Computed properties of KLaIn2I6 (R3)

KLaIn2I6 was derived from RbLaTl2I6 (R3) by replacing Rb by K, then replacing Tl by In.

Structure relaxed by r2SCAN in our DFT code. Also run on that structure: G0W0@r2SCAN (VASP). Relaxed separately: PBEsol (our DFT code).

Computing times, on virtual CPUs of a shared AMD EPYC server
Method | k-points | One run
r2SCAN (our DFT code) | 3×3×3 | 81 s on 1 CPU
PBEsol (our DFT code) | 3×3×3 | 50 s on 1 CPU
r2SCAN+D3(BJ) (VASP) | 3×3×3 | not given
r2SCANh (VASP) | 2×2×2 | not given
HSE06 (our DFT code) | 2×2×2 | 84 s on 1 CPU
G0W0@r2SCAN (VASP) | 2×2×2 | not given
evGW@r2SCAN (VASP) | 2×2×2 | not given
One run is the wall time to compute the 10-atom cell from scratch, at fixed geometry with those k-points, plus any analysis of its bands, orbitals and charges, which differs between methods.

The G0W0@r2SCAN gap is rough, as its basis and k-mesh aren't fully converged. Spin-orbit coupling is left out of the properties listed below, though the crystal holds I. The formation energy's elemental references include the I2 molecule.

The crystal is trigonal, R3 (No. 146, hexagonal axes), with a = 8.715 Å, c = 22.275 Å. Its sites are K 3a (0, 0, 0.9990); I 9b (0.0492, 0.3365, 0.1016), 9b (0.3295, 0.3808, 0.2676); La 3a (0, 0, 0.5094); In 3a (0, 0, 0.1985), 3a (0, 0, 0.7084).

Method | Band gap (eV) | Formation energy (eV/atom) | Volume per atom (Å³) | Bulk modulus (GPa)
r2SCAN | 2.53 | −1.382 | 48.84 | n/a
G0W0@r2SCAN | 4.23 | n/a | n/a | n/a
PBEsol | 2.06 | −1.222 | 45.99 | 11

In r2SCAN the gap is nearly direct; the valence edge is mainly I p and In s; the conduction edge is mainly La f. evGW@r2SCAN tends to overestimate gaps. The self-consistent evGW@r2SCAN in the program VASP gives a band gap of 4.82 eV. The machine-learned potential PET-OMAD-S+D3(BJ) disagrees on the volume per atom, giving 41.51 Å³.

At 0 K, r2SCAN finds a vibration that is very soft or unstable, though local-orbital PBEsol in the program SIESTA finds no imaginary vibration at the zone centre.